Orthorhombic Ti2TaRh6Pt3 from first principles

Ti2TaRh6Pt3 was built from Ti2TaCo6Pt3 (Pmm2; itself made from TiCo3 by substitution) by replacing Co by Rh.

Structure relaxed by LDA in a DFT program. Relaxed separately: the machine-learned potential PET-OMat-S and r2SCAN.

Computing times, on virtual CPUs of a shared Intel Xeon (Granite Rapids) server
Method | k-points | One run
LDA | 9×8×3 | 2.2 min on 2 CPUs
r2SCAN | 9×8×3 | 2.2 min on 2 CPUs
PET-OMat-S | n/a | under 1 s on 1 CPU
One run is the wall time to compute the 12-atom cell from scratch, at fixed geometry with those k-points, plus any analysis of its bands, orbitals and charges, which differs between methods.

The density of states is a broadened average over interpolated bands, and can be 20% or more from the value at the Fermi level itself.

The crystal is orthorhombic (Pmm2). Its primitive cell in extended XYZ format, in Å:
12
Lattice="3.7963 0 0 0 3.8197 0 0 0 11.5177" pbc="T T T"
Ti 0 0 11.434
Ti 0 0 7.667
Rh 1.898 1.91 11.491
Rh 1.898 1.91 3.87
Rh 1.898 0 5.785
Rh 0 1.91 5.788
Rh 1.898 1.91 7.671
Rh 1.898 0 9.585
Ta 0 0 3.939
Pt 1.898 0 1.909
Pt 0 1.91 1.906
Pt 0 1.91 9.579

Method | Formation energy (eV/atom) | Volume per atom (Å³) | Bulk modulus (GPa) | Density of states within 0.4 eV of E_F (states/eV per atom)
LDA | −0.763 | 13.92 | n/a | 0.58
PET-OMat-S | −0.730 | 14.74 | 239 | n/a
r2SCAN | −0.781 | 14.44 | n/a | 0.57

It has no band gap in LDA, and the states at the Fermi level are mainly Rh d and Pt d.

At 0 K, PET-OMat-S finds no imaginary vibration in a supercell of 48 atoms.